Orthorhombic WHfS4 from first principles

WHfS4 was modelled from WMoS4 (Cmm2) by replacing Mo by Hf.

Structure relaxed by r2SCAN+D3(BJ) in the program VASP. Also run on that structure: the hybrid HSE06+D3(BJ) (VASP) and LDA (Quantum ESPRESSO). Relaxed separately: vdW-DF3-opt1 (Quantum ESPRESSO).

Computing times, on virtual CPUs of a shared Intel Xeon server
Method | k-points | One run
r2SCAN+D3(BJ) (VASP) | 11×7×11 | not given
r2SCAN+D3(BJ) (GPAW) | 11×7×11 | 7.4 min on 8 CPUs
LDA (Quantum ESPRESSO) | 11×7×11 | not given
vdW-DF3-opt1 (Quantum ESPRESSO) | 11×7×11 | not given
rSCAN (GPAW) | 11×7×11 | 15 min on 4 CPUs
HSE06+D3(BJ) (VASP) | 10×6×10 | not given
One run is the wall time to compute the 6-atom cell from scratch, at fixed geometry with those k-points, plus any analysis of its bands, orbitals and charges, which differs between methods. HSE06+D3(BJ) (VASP) takes its exact exchange from every second k-point along each axis.

A machine-learned potential finds that this structure, once disturbed, distorts and gains at least 9 meV per atom. The formation energy's elemental references include the S8 molecule. HSE06+D3(BJ) tends to make a metal's bands too wide and its moments too large, so a GGA is often nearer to measurement. vdW-DF3-opt1 is a nonlocal van der Waals functional of the third generation, whose exchange and kernel were fitted together to molecular dimers. The density of states is a broadened average over interpolated bands, and can be 20% or more from the value at the Fermi level itself.

The crystal is orthorhombic (Cmm2). Its primitive cell in extended XYZ format, in Å:
6
Lattice="3.3099 0 0 0 0 5.8306 1.655 -6.2169 0" pbc="T T T"
S 1.655 -4.619 1.876
S 3.31 -1.597 1.876
S 1.655 -1.513 4.928
S 3.31 -4.704 4.928
Hf 1.655 0 2.831
W 0 0 0.045

Method | Formation energy (eV/atom) | Volume per atom (Å³) | Density of states at E_F (states/eV per atom)
r2SCAN+D3(BJ) | −1.183 | 20.00 | 0.52
HSE06+D3(BJ) | n/a | n/a | 0.30
LDA | n/a | n/a | 0.59
vdW-DF3-opt1 | −1.158 | 19.55 | 0.57

It has no band gap in r2SCAN+D3(BJ), and the states at the Fermi level are mainly W d and S p. It has none in HSE06+D3(BJ) either.